Monoclinic Zr3TiNb2C3N3 from first principles

This crystal was modelled from Zr3TiNb2N6 (Pm; itself made from ZrN by substitution) by replacing 50% of the N by C in an ordered pattern.

How was it computed?
The geometry is from PBE (Quantum ESPRESSO, 40 Ry cutoff) under symmetry constraints. Values from the machine-learned potential MACE-MPA-0 follow a separate relaxation.

Computing times, on virtual CPUs of a shared server
Method | k-points | One run
PBE (Quantum ESPRESSO) | 6×9×4 | 1.9 min on 8 CPUs
r2SCAN (VASP) | 6×9×4 | not given
MACE-MPA-0 | n/a | under 1 s on 1 CPU
One run is the wall time to compute the 12-atom cell from scratch, at fixed geometry with those k-points, plus any analysis of its bands, orbitals and charges, which differs between methods.

The density of states is a broadened average over interpolated bands, and can be 20% or more from the value at the Fermi level itself. The formation energy's elemental references include diamond-cubic C.

Where are the atoms?
The crystal is monoclinic (Pm). Its primitive cell in extended XYZ format, in Å:
12
Lattice="5.5406 0 0.0352 0 3.2136 0 -0.0085 0 7.8286" pbc="T T T"
N 0.019 0 0.05
N 1.805 0 2.602
N 3.685 0 5.188
C 2.724 1.607 0.056
C 0.921 1.607 5.16
C 4.672 1.607 2.672
Ti 0.932 1.607 1.362
Zr 3.691 0 1.373
Zr 4.597 1.607 6.525
Zr 1.812 0 6.537
Nb 0.043 0 3.872
Nb 2.759 1.607 3.922

What does the calculation predict?
Formation energy (eV/atom): PBE gives −1.172, MACE-MPA-0 gives −1.159
Volume per atom (Å³): PBE gives 11.62, MACE-MPA-0 gives 11.65
Bulk modulus (GPa): MACE-MPA-0 gives 269
Density of states within 0.4 eV of E_F (states/eV per atom): PBE gives 0.33

It has no band gap in PBE.

What is known of its stability?
At 0 K, MACE-MPA-0 finds no imaginary vibration in a supercell of 24 atoms. Its PBE energy of mixing from Zr3TiNb2N6 and Zr3TiNb2C6 in the Pm structure is −19 meV/atom.